Trigonal Sc2Sb2Se3Te3 from first principles

This crystal was derived from Bi2Sb2Se3Te3 (R3m) by replacing Bi by Sc.

How was it computed?
We optimised the atoms and lattice with plane-wave PBE+D3(BJ) in VASP, keeping the symmetry. We then ran r2SCAN (VASP) on the result.

Computing times, on virtual CPUs of a shared server
Method | k-points | One run
PBE+D3(BJ) (VASP) | 8×8×8 | 4.7 min on 8 CPUs
r2SCAN (VASP) | 8×8×8 | 16 min on 12 CPUs
One run is the wall time to compute the 10-atom cell from scratch, at fixed geometry with those k-points, plus any analysis of its bands, orbitals and charges, which differs between methods.

Spin-orbit coupling is left out of the properties listed below, though the crystal holds Te.

What does the calculation predict?
Method | Band gap (eV) | Formation energy (eV/atom) | Volume per atom (Å³)
PBE+D3(BJ) | 0.09 | −0.844 | 26.93
r2SCAN | 0.28 | n/a | n/a

Where are the atoms?
{"space_group": "R3m (No. 160, hexagonal axes)", "abc_angstrom": [4.017, 4.017, 57.806], "angles": [90, 90, 120], "sites": [["Se", "3a", 0, 0, 0.0028], ["Se", "3a", 0, 0, 0.5058], ["Se", "3a", 0, 0, 0.8898], ["Sb", "3a", 0, 0, 0.3005], ["Sb", "3a", 0, 0, 0.8038], ["Te", "3a", 0, 0, 0.3917], ["Te", "3a", 0, 0, 0.6031], ["Te", "3a", 0, 0, 0.1063], ["Sc", "3a", 0, 0, 0.1999], ["Sc", "3a", 0, 0, 0.6961]]}

Sb has 3 Se at 3.09 to 3.10 and 3 Te at 2.92 Å.